Trigonal PbSi9C2 from first principles

PbSi9C2 was derived from SnSi9C2 (P3m1; itself made from Si by substitution) by replacing Sn by Pb.

r2SCAN+rVV10: meta-GGA DFT (VASP), gave the structure
HSE06: hybrid DFT (VASP), at the r2SCAN+rVV10 geometry
rev-vdW-DF2: plane-wave DFT (VASP), relaxed for itself

Computing times, on virtual CPUs of a shared Intel Xeon server
Method | k-points | One run
r2SCAN+rVV10 (VASP) | 10×10×2 | not given
rev-vdW-DF2 (VASP) | 10×10×2 | not given
r2SCAN (GPAW) | 10×10×2 | 3.3 min on 4 CPUs
rMS-RPBEl (VASP) | 10×10×2 | not given
HSE06 (VASP) | 10×10×2 | not given
One run is the wall time to compute the 12-atom cell from scratch, at fixed geometry with those k-points, plus any analysis of its bands, orbitals and charges, which differs between methods. HSE06 (VASP) takes its exact exchange from every second k-point along each axis.

A machine-learned potential finds that this structure, once disturbed, distorts and gains at least 310 meV per atom. The formation energy's elemental references include diamond-cubic C. HSE06 tends to make a metal's bands too wide and its moments too large, so a GGA is often nearer to measurement. The density of states is a broadened average over interpolated bands, and can be 20% or more from the value at the Fermi level itself.

The crystal is trigonal (P3m1). Its primitive cell in extended XYZ format, in Å:
12
Lattice="3.7946 0 0 -1.8973 3.2862 0 0 0 18.2993" pbc="T T T"
C 0 0 2.138
C 1.897 1.095 1.72
Si 0 2.191 4.8
Si 0 0 4.003
Si 1.897 1.095 7.954
Si 0 2.191 7.147
Si 1.897 1.095 10.274
Si 0 2.191 15.01
Si 0 0 14.223
Si 1.897 1.095 18.154
Si 0 2.191 17.361
Pb 0 0 11.586

Formation energy (eV/atom): r2SCAN+rVV10 gives 0.717, rev-vdW-DF2 gives 0.702
Volume per atom (Å³): r2SCAN+rVV10 gives 19.02, rev-vdW-DF2 gives 19.28
Density of states within 0.4 eV of E_F (states/eV per atom): r2SCAN+rVV10 gives 0.15, HSE06 gives 0.09, rev-vdW-DF2 gives 0.19

It has no band gap in r2SCAN+rVV10, and the states at the Fermi level are mainly Si p and C p. It has none in HSE06 either. The tight-binding model GFN1-xTB has no result, as it relaxes the parent to another structure.

In r2SCAN+rVV10 it is unstable against its elements.